Relaxed structures: In5P4Sb

In In5P4Sb, every In atom was replaced by Al or Ga. Each began in the structure of In5P4Sb, and the atoms and the lattice relaxed within its symmetry.

In5P4Sb (Imm2), relaxed in r2SCAN (our DFT code):
{"group": "Imm2", "cell": {"a": 4.266, "b": 21.353, "c": 6.022}, "sites": [["In", "2b", 0, 0.5, 0.9602], ["In", "4d", 0, 0.1092, 0.0092], ["In", "4d", 0, 0.3004, 0.0098], ["P", "4d", 0, 0.2042, 0.7513], ["P", "4d", 0, 0.3956, 0.7488], ["Sb", "2a", 0, 0, 0.7517]]}

In5P4Sb (Imm2), relaxed in PBEsol (VASP):
{"group": "Imm2", "cell": {"a": 4.244, "b": 21.25, "c": 5.994}, "sites": [["In", "2b", 0, 0.5, 0.9594], ["In", "4d", 0, 0.1094, 0.0092], ["In", "4d", 0, 0.3005, 0.0101], ["P", "4d", 0, 0.2044, 0.7512], ["P", "4d", 0, 0.3956, 0.7488], ["Sb", "2a", 0, 0, 0.7522]]}

In5P4Sb (Imm2), relaxed in BLYP (our DFT code):
{"group": "Imm2", "cell": {"a": 4.393, "b": 21.985, "c": 6.205}, "sites": [["In", "2b", 0, 0.5, 0.9624], ["In", "4d", 0, 0.1089, 0.0093], ["In", "4d", 0, 0.3001, 0.0085], ["P", "4d", 0, 0.2038, 0.7515], ["P", "4d", 0, 0.3957, 0.749], ["Sb", "2a", 0, 0, 0.7511]]}

In5P4Sb (Imm2), relaxed in SG4 (VASP):
{"group": "Imm2", "cell": {"a": 4.236, "b": 21.219, "c": 5.983}, "sites": [["In", "2b", 0, 0.5, 0.9582], ["In", "4d", 0, 0.1097, 0.0093], ["In", "4d", 0, 0.3006, 0.0105], ["P", "4d", 0, 0.2046, 0.7511], ["P", "4d", 0, 0.3955, 0.7487], ["Sb", "2a", 0, 0, 0.7525]]}

In5P4Sb (Imm2), relaxed in r2SCAN+D4 (our DFT code):
{"group": "Imm2", "cell": {"a": 4.251, "b": 21.281, "c": 6.001}, "sites": [["In", "2b", 0, 0.5, 0.0401], ["In", "4d", 0, 0.1093, 0.9908], ["In", "4d", 0, 0.3004, 0.99], ["P", "4d", 0, 0.2043, 0.2488], ["P", "4d", 0, 0.3955, 0.2512], ["Sb", "2a", 0, 0, 0.2482]]}

Al5P4Sb (Imm2), relaxed in SG4 (VASP):
{"group": "Imm2", "cell": {"a": 3.951, "b": 19.786, "c": 5.568}, "sites": [["Al", "2b", 0, 0.5, 0.0473], ["Al", "4d", 0, 0.111, 0.9882], ["Al", "4d", 0, 0.3001, 0.9894], ["P", "4d", 0, 0.2049, 0.2494], ["P", "4d", 0, 0.3947, 0.2508], ["Sb", "2a", 0, 0, 0.2471]]}

Al5P4Sb (Imm2), relaxed in r2SCAN+D4 (our DFT code):
{"group": "Imm2", "cell": {"a": 3.955, "b": 19.811, "c": 5.582}, "sites": [["Al", "2b", 0, 0.5, 0.9556], ["Al", "4d", 0, 0.1103, 0.0114], ["Al", "4d", 0, 0.2999, 0.0095], ["P", "4d", 0, 0.2043, 0.751], ["P", "4d", 0, 0.3949, 0.7493], ["Sb", "2a", 0, 0, 0.752]]}

Ga5P4Sb (Imm2), relaxed in r2SCAN (our DFT code):
{"group": "Imm2", "cell": {"a": 3.949, "b": 19.757, "c": 5.575}, "sites": [["Ga", "2b", 0, 0.5, 0.9573], ["Ga", "4d", 0, 0.1099, 0.0107], ["Ga", "4d", 0, 0.3002, 0.0095], ["P", "4d", 0, 0.2042, 0.7518], ["P", "4d", 0, 0.3954, 0.7492], ["Sb", "2a", 0, 0, 0.7502]]}

Ga5P4Sb (Imm2), relaxed in PBEsol (VASP):
{"group": "Imm2", "cell": {"a": 3.937, "b": 19.694, "c": 5.555}, "sites": [["Ga", "2b", 0, 0.5, 0.9562], ["Ga", "4d", 0, 0.1103, 0.0108], ["Ga", "4d", 0, 0.3004, 0.01], ["P", "4d", 0, 0.2045, 0.7515], ["P", "4d", 0, 0.3954, 0.7491], ["Sb", "2a", 0, 0, 0.7508]]}

Ga5P4Sb (Imm2), relaxed in BLYP (our DFT code):
{"group": "Imm2", "cell": {"a": 4.066, "b": 20.329, "c": 5.739}, "sites": [["Ga", "2b", 0, 0.5, 0.0404], ["Ga", "4d", 0, 0.1096, 0.9896], ["Ga", "4d", 0, 0.3, 0.9914], ["P", "4d", 0, 0.2039, 0.2477], ["P", "4d", 0, 0.3955, 0.2508], ["Sb", "2a", 0, 0, 0.2505]]}

Ga5P4Sb (Imm2), relaxed in SG4 (VASP):
{"group": "Imm2", "cell": {"a": 3.929, "b": 19.654, "c": 5.542}, "sites": [["Ga", "2b", 0, 0.5, 0.955], ["Ga", "4d", 0, 0.1105, 0.011], ["Ga", "4d", 0, 0.3005, 0.0105], ["P", "4d", 0, 0.2047, 0.7514], ["P", "4d", 0, 0.3953, 0.749], ["Sb", "2a", 0, 0, 0.7511]]}

Ga5P4Sb (Imm2), relaxed in r2SCAN+D4 (our DFT code):
{"group": "Imm2", "cell": {"a": 3.933, "b": 19.678, "c": 5.552}, "sites": [["Ga", "2b", 0, 0.5, 0.957], ["Ga", "4d", 0, 0.11, 0.0107], ["Ga", "4d", 0, 0.3002, 0.0097], ["P", "4d", 0, 0.2043, 0.7517], ["P", "4d", 0, 0.3954, 0.7492], ["Sb", "2a", 0, 0, 0.7504]]}

Ga5P4Sb (Imm2), held on the lattice of In5P4Sb, relaxed in r2SCAN (our DFT code):
{"group": "Imm2", "cell": {"a": 4.265, "b": 21.353, "c": 6.022}, "sites": [["Ga", "2b", 0, 0.5, 0.9646], ["Ga", "4d", 0, 0.1096, 0.01], ["Ga", "4d", 0, 0.2995, 0.006], ["P", "4d", 0, 0.2033, 0.7541], ["P", "4d", 0, 0.3955, 0.7493], ["Sb", "2a", 0, 0, 0.7467]]}

Ga5P4Sb (Imm2), held on the lattice of In5P4Sb, relaxed in PBEsol (VASP):
{"group": "Imm2", "cell": {"a": 4.244, "b": 21.25, "c": 5.994}, "sites": [["Ga", "2b", 0, 0.5, 0.9634], ["Ga", "4d", 0, 0.1097, 0.0104], ["Ga", "4d", 0, 0.2995, 0.0064], ["P", "4d", 0, 0.2034, 0.7538], ["P", "4d", 0, 0.3956, 0.7493], ["Sb", "2a", 0, 0, 0.747]]}

Ga5P4Sb (Imm2), held on the lattice of In5P4Sb, relaxed in SG4 (VASP):
{"group": "Imm2", "cell": {"a": 4.236, "b": 21.218, "c": 5.983}, "sites": [["Ga", "2b", 0, 0.5, 0.9625], ["Ga", "4d", 0, 0.1099, 0.0106], ["Ga", "4d", 0, 0.2995, 0.0065], ["P", "4d", 0, 0.2035, 0.7536], ["P", "4d", 0, 0.3955, 0.7493], ["Sb", "2a", 0, 0, 0.7473]]}

Ga5P4Sb (Imm2), held on the lattice of In5P4Sb, relaxed in r2SCAN+D4 (our DFT code):
{"group": "Imm2", "cell": {"a": 4.251, "b": 21.281, "c": 6.001}, "sites": [["Ga", "2b", 0, 0.5, 0.9643], ["Ga", "4d", 0, 0.1096, 0.01], ["Ga", "4d", 0, 0.2995, 0.0061], ["P", "4d", 0, 0.2034, 0.754], ["P", "4d", 0, 0.3955, 0.7493], ["Sb", "2a", 0, 0, 0.7469]]}
